Computed properties of Ca2ZnO3 (Cmc21)

The starting structure is a calculated one from the Alexandria database (agm003416071).

Method
Structure relaxed by PBEsol in our DFT code. Also run on that structure: the hybrid HSE06 (our DFT code). Relaxed separately: the machine-learned potential PET-OMat-S.

Computing times, on virtual CPUs of a shared AMD EPYC server
Method | k-points | One run
PBEsol (our DFT code) | 5×5×6 | 44 s on 1 CPU
rSCAN (VASP) | 5×5×6 | not given
TASK (VASP) | 5×5×6 | not given
HSE06 (our DFT code) | 3×3×3 | 56 s on 1 CPU
PBE0 (our DFT code) | 3×3×3 | 48 s on 1 CPU
PET-OMat-S | n/a | under 1 s on 1 CPU
One run is the wall time to compute the 12-atom cell from scratch, at fixed geometry with those k-points, plus any analysis of its bands, orbitals and charges, which differs between methods.

For the thermal conductivity, force constants were fitted to randomly displaced supercells, with k-meshes of their own, for the phonons' Boltzmann equation with three-phonon, four-phonon and isotope scattering. The crystal is perfect, ordered and at its 0 K volume, and conduction and scattering by electrons are left out. With PBEsol, half of about 90 measured crystals came within a fifth and nine in ten within a factor of 1.7, not counting the softest and most anharmonic, for which no value is given. Heat that tunnels between modes is added, by Wigner's formula. A random alloy can conduct several times less than an ordered one, and tens of times less if its masses differ widely. A learned potential lacks long-range dipole forces, and is typically 10 to 25% from DFT.

Properties
Method | Band gap (eV) | Formation energy (eV/atom) | Volume per atom (Å³) | Mean lattice thermal conductivity at 300 K (W/(m K))
PBEsol | 2.49 | −2.432 | 14.47 | 10.6
HSE06 | 4.11 | n/a | n/a | n/a
PET-OMat-S | n/a | n/a | 15.18 | 9.9

In PBEsol the gap is indirect; the valence edge is mainly O p.

Stability
At 0 K, PBEsol finds no imaginary vibration at the zone centre.

Structure
data_Ca2ZnO3
_symmetry_space_group_name_H-M 'Cmc21'
_symmetry_Int_Tables_number 36
_cell_length_a 11.197
_cell_length_b 6.456
_cell_length_c 4.803
_cell_angle_alpha 90
_cell_angle_beta 90
_cell_angle_gamma 90
loop_
_atom_site_label
_atom_site_fract_x
_atom_site_fract_y
_atom_site_fract_z
O1 0 0.6317 0.4497
O2 0.1542 0.1756 0.4898
Ca1 0.3399 0.3224 0.4994
Zn1 0 0.6632 0.028